Relaxed structures: MgCd2Zn2Se5

One point defect at a time was put into MgCd2Zn2Se5: Se vacancy (next to 1 Cd and 3 Mg); Cd vacancy (site 1 of 2); Se interstitial. The perfect cell has 40 atoms. Its lattice was held, and the atoms relaxed.

MgCd2Zn2Se5 (R3m), relaxed in r2SCAN:
{"group": "R3m", "cell": {"a": 4.169, "c": 51.465}, "sites": [["Cd", "3a", 0, 0, 0.202], ["Cd", "3a", 0, 0, 0.7974], ["Mg", "3a", 0, 0, 0.6035], ["Se", "3a", 0, 0, 0.0492], ["Se", "3a", 0, 0, 0.2533], ["Se", "3a", 0, 0, 0.4443], ["Se", "3a", 0, 0, 0.6536], ["Se", "3a", 0, 0, 0.8486], ["Zn", "3a", 0, 0, 0.0015], ["Zn", "3a", 0, 0, 0.3967]]}

MgCd2Zn2Se5 (R3m), relaxed in r2SCAN+D3(BJ):
{"group": "R3m", "cell": {"a": 4.144, "c": 51.214}, "sites": [["Cd", "3a", 0, 0, 0.2026], ["Cd", "3a", 0, 0, 0.7979], ["Mg", "3a", 0, 0, 0.3965], ["Se", "3a", 0, 0, 0.1514], ["Se", "3a", 0, 0, 0.3464], ["Se", "3a", 0, 0, 0.5558], ["Se", "3a", 0, 0, 0.7466], ["Se", "3a", 0, 0, 0.9508], ["Zn", "3a", 0, 0, 0.6034], ["Zn", "3a", 0, 0, 0.9985]]}

A neutral Se vacancy (next to 1 Cd and 3 Mg) in MgCd2Zn2Se5 (R3m), 40-atom cell, relaxed in r2SCAN:
{"group": "R3m", "cell": {"a": 8.337, "c": 51.465}, "sites": [["Cd", "3a", 0, 0, 0.2035], ["Cd", "3a", 0, 0, 0.7794], ["Cd", "9b", 0.1695, 0.339, 0.5335], ["Cd", "9b", 0.1715, 0.343, 0.1346], ["Mg", "3a", 0, 0, 0.3969], ["Mg", "9b", 0.0019, 0.501, 0.3993], ["Se", "3a", 0, 0, 0.1522], ["Se", "3a", 0, 0, 0.3466], ["Se", "3a", 0, 0, 0.5531], ["Se", "3a", 0, 0, 0.9528], ["Se", "9b", 0.0037, 0.5019, 0.5558], ["Se", "9b", 0.005, 0.5025, 0.3488], ["Se", "9b", 0.1679, 0.3357, 0.2843], ["Se", "9b", 0.168, 0.3361, 0.0816], ["Se", "9b", 0.1823, 0.3647, 0.4819], ["Zn", "3a", 0, 0, 0.0008], ["Zn", "3a", 0, 0, 0.6013], ["Zn", "9b", 0.0018, 0.5009, 0.6035], ["Zn", "9b", 0.1673, 0.3346, 0.3321]]}

A neutral Se vacancy (next to 1 Cd and 3 Mg) in MgCd2Zn2Se5 (R3m), 40-atom cell, relaxed in PBEsol:
{"group": "R3m", "cell": {"a": 8.289, "c": 51.127}, "sites": [["Cd", "3a", 0, 0, 0.2199], ["Cd", "3a", 0, 0, 0.7966], ["Cd", "9b", 0.0061, 0.5031, 0.7999], ["Cd", "9b", 0.0097, 0.5049, 0.1988], ["Mg", "3a", 0, 0, 0.6032], ["Mg", "9b", 0.1706, 0.3412, 0.9336], ["Se", "3a", 0, 0, 0.0471], ["Se", "3a", 0, 0, 0.4473], ["Se", "3a", 0, 0, 0.6538], ["Se", "3a", 0, 0, 0.8479], ["Se", "9b", 0.0025, 0.5012, 0.2514], ["Se", "9b", 0.0026, 0.5013, 0.0492], ["Se", "9b", 0.0323, 0.5162, 0.8515], ["Se", "9b", 0.1684, 0.3369, 0.7777], ["Se", "9b", 0.1693, 0.3386, 0.9846], ["Zn", "3a", 0, 0, 0.3989], ["Zn", "3a", 0, 0, 0.9989], ["Zn", "9b", 0.0018, 0.5009, 0.0013], ["Zn", "9b", 0.1677, 0.3354, 0.7299]]}

A neutral Se vacancy (next to 1 Cd and 3 Mg) in MgCd2Zn2Se5 (R3m), 40-atom cell, relaxed in r2SCAN+D3(BJ):
{"group": "R3m", "cell": {"a": 8.288, "c": 51.214}, "sites": [["Cd", "3a", 0, 0, 0.221], ["Cd", "3a", 0, 0, 0.7964], ["Cd", "9b", 0.0062, 0.5031, 0.8], ["Cd", "9b", 0.0097, 0.5049, 0.1989], ["Mg", "3a", 0, 0, 0.6032], ["Mg", "9b", 0.1694, 0.3387, 0.9338], ["Se", "3a", 0, 0, 0.0469], ["Se", "3a", 0, 0, 0.4471], ["Se", "3a", 0, 0, 0.6535], ["Se", "3a", 0, 0, 0.8477], ["Se", "9b", 0.0024, 0.5012, 0.2517], ["Se", "9b", 0.0027, 0.5013, 0.049], ["Se", "9b", 0.033, 0.5165, 0.8517], ["Se", "9b", 0.1687, 0.3375, 0.7774], ["Se", "9b", 0.1693, 0.3387, 0.9843], ["Zn", "3a", 0, 0, 0.3989], ["Zn", "3a", 0, 0, 0.9989], ["Zn", "9b", 0.0016, 0.5008, 0.0012], ["Zn", "9b", 0.1678, 0.3355, 0.7297]]}

A neutral Cd vacancy (site 1 of 2) in MgCd2Zn2Se5 (R3m), 40-atom cell, relaxed in r2SCAN:
{"group": "R3m", "cell": {"a": 8.337, "c": 51.465}, "sites": [["Cd", "3a", 0, 0, 0.2026], ["Cd", "9b", 0.1669, 0.3339, 0.5334], ["Cd", "9b", 0.1712, 0.3424, 0.132], ["Mg", "3a", 0, 0, 0.3972], ["Mg", "9b", 0.0115, 0.5057, 0.398], ["Se", "3a", 0, 0, 0.1514], ["Se", "3a", 0, 0, 0.3465], ["Se", "3a", 0, 0, 0.5545], ["Se", "3a", 0, 0, 0.7497], ["Se", "3a", 0, 0, 0.9512], ["Se", "9b", 0.0002, 0.5001, 0.3469], ["Se", "9b", 0.001, 0.5005, 0.7472], ["Se", "9b", 0.0031, 0.5016, 0.5554], ["Se", "9b", 0.167, 0.3339, 0.284], ["Se", "9b", 0.1805, 0.3609, 0.4831], ["Zn", "3a", 0, 0, 0.6027], ["Zn", "3a", 0, 0, 0.9994], ["Zn", "9b", 0.0009, 0.5005, 0.6033], ["Zn", "9b", 0.1674, 0.3347, 0.3322]]}

A neutral Cd vacancy (site 1 of 2) in MgCd2Zn2Se5 (R3m), 40-atom cell, relaxed in PBEsol:
{"group": "R3m", "cell": {"a": 8.289, "c": 51.127}, "sites": [["Cd", "3a", 0, 0, 0.7975], ["Cd", "9b", 0.0009, 0.5004, 0.8004], ["Cd", "9b", 0.0115, 0.5057, 0.2008], ["Mg", "3a", 0, 0, 0.6026], ["Mg", "9b", 0.1738, 0.3475, 0.9351], ["Se", "3a", 0, 0, 0.0489], ["Se", "3a", 0, 0, 0.2482], ["Se", "3a", 0, 0, 0.4461], ["Se", "3a", 0, 0, 0.6538], ["Se", "3a", 0, 0, 0.8486], ["Se", "9b", 0.0008, 0.5004, 0.0496], ["Se", "9b", 0.0337, 0.5168, 0.8506], ["Se", "9b", 0.167, 0.3339, 0.9865], ["Se", "9b", 0.1674, 0.3348, 0.5856], ["Se", "9b", 0.1684, 0.3369, 0.7782], ["Zn", "3a", 0, 0, 0.0006], ["Zn", "3a", 0, 0, 0.3978], ["Zn", "9b", 0.0015, 0.5007, 0.0012], ["Zn", "9b", 0.1672, 0.3344, 0.7302]]}

A neutral Cd vacancy (site 1 of 2) in MgCd2Zn2Se5 (R3m), 40-atom cell, relaxed in r2SCAN+D3(BJ):
{"group": "R3m", "cell": {"a": 8.288, "c": 51.214}, "sites": [["Cd", "3a", 0, 0, 0.7973], ["Cd", "9b", 0.0009, 0.5004, 0.8003], ["Cd", "9b", 0.0104, 0.5052, 0.2013], ["Mg", "3a", 0, 0, 0.6029], ["Mg", "9b", 0.1729, 0.3457, 0.9352], ["Se", "3a", 0, 0, 0.0487], ["Se", "3a", 0, 0, 0.2494], ["Se", "3a", 0, 0, 0.4458], ["Se", "3a", 0, 0, 0.6536], ["Se", "3a", 0, 0, 0.8485], ["Se", "9b", 0.0008, 0.5004, 0.0494], ["Se", "9b", 0.0322, 0.5161, 0.8506], ["Se", "9b", 0.167, 0.3339, 0.9863], ["Se", "9b", 0.1672, 0.3343, 0.5862], ["Se", "9b", 0.1686, 0.3371, 0.7778], ["Zn", "3a", 0, 0, 0.0004], ["Zn", "3a", 0, 0, 0.3975], ["Zn", "9b", 0.0015, 0.5008, 0.0011], ["Zn", "9b", 0.1672, 0.3345, 0.73]]}

A neutral Se interstitial in MgCd2Zn2Se5 (R3m), 40-atom cell, relaxed in r2SCAN:
41
Lattice="-4.1686 7.2203 0 -4.1686 -7.2203 0 0 4.8135 17.1551" pbc="T T T"
Zn -0.042 0.024 0.008
Zn -4.232 0.07 0.026
Zn -2.176 3.63 0.026
Zn -6.272 3.621 0.192
Se -4.188 0.037 2.473
Se -2.126 3.609 2.473
Se -4.205 7.241 2.453
Se -6.279 3.625 2.612
Zn -6.278 -1.189 3.098
Zn -4.217 -4.814 3.206
Zn -2.108 -1.162 3.206
Zn -4.183 2.415 3.245
Se -6.25 -1.205 5.518
Se -4.202 -4.837 5.65
Se -2.081 -1.163 5.65
Se -4.161 2.402 5.686
Cd -4.193 -2.393 6.536
Cd -6.269 1.161 6.567
Cd -4.14 4.848 6.567
Cd -2.093 1.208 6.733
Se -4.028 -2.488 9.146
Se -6.159 0.932 9.183
Se -3.887 4.867 9.183
Se -2.045 1.181 9.355
Cd -5.909 3.412 9.704
Cd -4.053 -0.156 10.356
Cd -1.891 3.588 10.356
Cd -4.142 7.205 10.377
Se -6.968 4.023 12
Se -4.234 0.011 12.988
Se -2.126 3.662 12.988
Se -4.231 7.256 12.996
Mg -6.311 6.018 13.847
Mg -4.198 9.677 13.847
Mg -2.158 6.059 13.874
Mg -3.862 2.229 14.071
Se -6.014 3.472 14.131
Se -2.137 6.047 16.428
Se -6.316 6.119 16.477
Se -4.288 9.631 16.477
Se -4.176 2.411 16.616

A neutral Se interstitial in MgCd2Zn2Se5 (R3m), 40-atom cell, relaxed in PBEsol:
41
Lattice="-4.1443 7.1781 0 -4.1443 -7.1781 0 0 4.7854 17.0424" pbc="T T T"
Zn -0.047 0.027 0.007
Zn -4.221 0.078 0.02
Zn -2.178 3.617 0.02
Zn -2.101 -3.573 0.195
Se -4.184 7.201 2.445
Se -4.171 0.04 2.459
Se -2.12 3.592 2.459
Se -6.25 3.608 2.604
Zn -6.244 -1.18 3.085
Zn -4.2 -4.781 3.186
Zn -2.104 -1.15 3.186
Zn -4.164 2.404 3.224
Se -6.204 -1.203 5.497
Se -4.176 -4.803 5.619
Se -2.073 -1.16 5.619
Se -4.138 2.389 5.652
Cd -4.163 -2.382 6.524
Cd -6.233 1.156 6.521
Cd -4.118 4.82 6.521
Cd -2.079 1.2 6.677
Se -3.962 -2.498 9.117
Se -6.123 0.914 9.117
Se -3.853 4.846 9.117
Se -2.037 1.176 9.277
Cd -5.826 3.364 9.682
Cd -4.025 -0.161 10.266
Cd -1.873 3.566 10.266
Cd -4.126 7.168 10.295
Se -6.925 3.998 11.933
Se -4.216 0.002 12.869
Se -2.11 3.651 12.869
Se -4.217 7.22 12.888
Mg -6.279 5.975 13.74
Mg -4.169 9.629 13.74
Mg -2.156 6.03 13.78
Mg -3.808 2.199 13.974
Se -5.959 3.44 14.086
Se -2.132 6.016 16.332
Se -6.291 6.09 16.366
Se -4.275 9.582 16.366
Se -4.167 2.406 16.518

A neutral Se interstitial in MgCd2Zn2Se5 (R3m), 40-atom cell, relaxed in r2SCAN+D3(BJ):
41
Lattice="-4.1442 7.178 0 -4.1442 -7.178 0 0 4.7853 17.0712" pbc="T T T"
Zn -0.049 0.028 0.001
Zn -4.216 0.075 0.021
Zn -2.173 3.614 0.021
Zn -6.239 3.602 0.197
Se -4.186 7.202 2.435
Se -4.169 0.042 2.458
Se -2.121 3.59 2.458
Se -6.248 3.607 2.606
Zn -6.247 -1.178 3.072
Zn -4.2 -4.783 3.185
Zn -2.102 -1.149 3.185
Zn -4.163 2.404 3.232
Se -6.223 -1.193 5.481
Se -4.188 -4.806 5.617
Se -2.076 -1.148 5.617
Se -4.143 2.392 5.661
Cd -4.179 -2.373 6.499
Cd -6.243 1.159 6.538
Cd -4.125 4.827 6.538
Cd -2.088 1.206 6.712
Se -3.968 -2.495 9.092
Se -6.111 0.901 9.138
Se -3.836 4.842 9.138
Se -2.03 1.172 9.317
Cd -5.83 3.366 9.656
Cd -4.015 -0.181 10.311
Cd -1.85 3.567 10.311
Cd -4.113 7.16 10.339
Se -6.909 3.989 11.935
Se -4.218 0.008 12.924
Se -2.116 3.649 12.924
Se -4.218 7.221 12.942
Mg -6.282 5.975 13.776
Mg -2.156 6.03 13.809
Mg -4.172 9.631 13.776
Mg -3.821 2.206 14.014
Se -5.967 3.445 14.071
Se -2.132 6.016 16.347
Se -6.287 6.088 16.392
Se -4.272 9.579 16.392
Se -4.156 2.4 16.544
